TiVSiGe (Cmm2)

TiVSiGe was modelled from TiNbSiGe (Cmm2; itself made from TiSi by substitution) by replacing Nb by V.

Method
The DFT code relaxed the cell in r2SCAN, with the DFT code's soft PAW datasets, plane waves to 500 eV, Gaussian smearing of 0.1 eV. A copy was also relaxed with PBEsol.

Computing times, on virtual CPUs of a shared Intel Xeon (Granite Rapids) server
Method | k-points | One run
r2SCAN | 12×12×5 | 3.3 min on 1 CPU
PBEsol | 12×12×5 | 56 s on 1 CPU
r2SCAN (second run) | 12×12×5 | 91 s on 1 CPU
One run is the wall time to compute the 4-atom cell from scratch, at fixed geometry with those k-points, plus any analysis of its bands, orbitals and charges, which differs between methods.

The plasma energy is the unscreened one, from the bands' slopes on the Fermi surface, which was sampled on a fine grid of its own, and not on the k-mesh. It is not the plasmon's energy, which is shifted by transitions between bands. Among metals that have been measured, Drude fits to optical data mostly come within 10% of such values for simple and noble metals. They are up to about 40% lower for transition metals and their compounds, and lower still for strongly correlated ones. The mean over directions is a root mean square. The product ρλ of resistivity and mean free path follows from the Fermi surface alone, which was sampled on a fine grid of its own, and not on the k-mesh. It assumes one mean free path λ for all electrons, and gives neither ρ nor λ by itself. The smaller it is, the less resistivity a thin film's or wire's surfaces add. As a guide to real films it is rough: among metals that have been measured, fits to resistivity against thickness match it for some, and are larger for most, at times tenfold. The mean over directions is a harmonic one.

Structure
The crystal is orthorhombic (Cmm2). Its primitive cell in extended XYZ format, in Å:
4
Lattice="1.7557 -2.1972 0 1.7557 2.1972 0 0 0 7.4262" pbc="T T T"
Si 0 0 5.629
Ti 1.756 0 3.786
Ge 0 0 1.789
V 1.756 0 7.361

Properties
Property | r2SCAN | PBEsol
Formation energy (eV/atom) | −0.339 | −0.410
Volume per atom (Å³) | 14.32 | 14.07
Drude plasma energy (mean over directions), in eV | 4.56 | 4.40
Resistivity times mean free path, ρλ (mean over directions), in 10⁻¹⁶ Ω m² | 10.3 | 10.6

It has no band gap in r2SCAN, and the states at the Fermi level are mainly V d and Ti d.

Stability
At 0 K, PBEsol finds it unstable against strain.